Relaxed structures: Na2AgAl3O6

In Na2AgAl3O6, one Al atom in 12 (site 2 of 2) was replaced by Sn or Pb. All runs used one cell of 48 atoms, in which the atoms and the lattice relaxed.

Na2AgAl3O6 (C2/m), relaxed in PBEsol:
{"group": "C2/m", "cell": {"a": 11.11, "b": 8.639, "c": 4.997, "beta": 98.66}, "sites": [["Ag", "4h", 0, 0.3402, 0.5], ["Al", "4i", 0.2471, 0, 0.2458], ["Al", "8j", 0.2468, 0.1671, 0.7487], ["Na", "2b", 0, 0.5, 0], ["Na", "2c", 0, 0, 0.5], ["Na", "4g", 0, 0.17, 0], ["O", "4i", 0.1537, 0, 0.8854], ["O", "4i", 0.1664, 0.5, 0.3859], ["O", "8j", 0.1578, 0.1678, 0.3842], ["O", "8j", 0.161, 0.3349, 0.8892]]}

Sn substituting for Al (site 2 of 2) in Na2AgAl3O6 (C2/m), 1 in 12, relaxed in PBEsol:
48
Lattice="5.8314 1.6783 -5.5735 1.4619 -5.8893 -5.5735 -2.9253 6.7343 -5.5651" pbc="T T T"
Al 2.88 1.628 -13.972
O 1.452 2.496 -12.956
O 4.354 2.408 -12.874
O 2.836 5.079 -12.816
Na 5.828 -1.693 -11.208
Na 1.477 0.819 -11.156
Ag 2.979 -1.626 -11.118
Ag 4.345 0.741 -11.118
Na 2.869 3.311 -11.104
O 5.701 -3.41 -9.38
O 1.445 4.183 -9.371
O 4.348 4.206 -9.436
O 2.917 6.732 -9.371
O 1.464 -0.851 -9.323
O 4.386 -0.861 -9.255
O 0.153 1.584 -9.277
O 2.917 1.665 -9.323
Al 1.449 -2.542 -8.4
Sn -1.47 2.521 -8.375
Al 4.374 2.523 -8.4
Al 2.92 5.031 -8.393
Al 0.016 5.088 -8.398
Al 4.289 -2.539 -8.319
Al 0.033 -0.072 -8.315
Al 2.902 -0.004 -8.319
Al 5.791 0.062 -8.319
Al 1.527 2.515 -8.315
O 0.004 -1.727 -7.392
O 2.945 3.367 -7.392
O -1.449 5.891 -7.382
O 1.435 5.888 -7.447
O 2.886 -1.698 -7.339
O 1.48 0.817 -7.27
O 4.361 0.858 -7.339
O 0.077 3.422 -7.3
Ag 1.515 -5.834 -5.607
Ag 2.889 -3.456 -5.607
Na 1.439 -0.871 -5.593
Na 4.356 -0.843 -5.559
Na 2.922 1.697 -5.593
Na 0.014 1.664 -5.531
Na -1.447 4.257 -5.531
O 2.901 -0.003 -3.853
O 1.42 -2.403 -3.806
O -0.01 0 -3.799
O 1.443 2.516 -3.799
Al 1.456 0.831 -2.811
O -0.029 1.688 -1.887

Pb substituting for Al (site 2 of 2) in Na2AgAl3O6 (C2/m), 1 in 12, relaxed in PBEsol:
48
Lattice="5.8828 1.6827 -5.5193 1.4838 -5.9361 -5.5193 -2.9512 6.7834 -5.5018" pbc="T T T"
Al 2.904 1.626 -13.829
O 1.464 2.504 -12.772
O 4.413 2.287 -12.7
O 2.756 5.171 -12.657
Na 5.877 -1.71 -11.088
Na 1.535 0.797 -11.066
Ag 3.023 -1.653 -11
Ag 4.4 0.733 -11
Ag -1.424 0.9 -11.018
Ag -0.034 3.308 -11.018
Na 2.903 3.334 -11.007
O 5.623 -3.515 -9.346
O 0.301 1.509 -9.272
O 1.461 4.202 -9.306
O 4.399 4.222 -9.338
O 2.948 6.777 -9.306
O 1.501 -0.888 -9.237
O 4.411 -0.864 -9.194
O 2.977 1.668 -9.237
Al 1.469 -2.571 -8.302
Pb -1.474 2.534 -8.337
Al 4.418 2.538 -8.302
Al 0.018 5.133 -8.31
Al 2.951 5.058 -8.319
Al 4.32 -2.568 -8.222
Al 0.057 -0.095 -8.249
Al 2.931 -0.009 -8.235
Al 5.841 0.067 -8.222
Al 1.568 2.523 -8.249
O 1.461 5.919 -7.386
O 1.458 -4.238 -7.318
O 0.016 -1.759 -7.32
O 2.904 -1.717 -7.255
O 4.397 0.867 -7.255
O 2.989 3.39 -7.32
O -1.463 5.941 -7.252
O 1.502 0.816 -7.197
O 0.2 3.495 -7.181
Na 1.443 -0.844 -5.557
Na 2.91 1.696 -5.557
Na 4.365 -0.838 -5.492
Na 0.009 1.678 -5.477
Na -1.462 4.28 -5.487
O 1.431 -2.271 -3.826
O 2.918 -0.002 -3.796
O -0.013 0.029 -3.729
O 1.426 2.521 -3.729
Al 1.471 0.834 -2.76
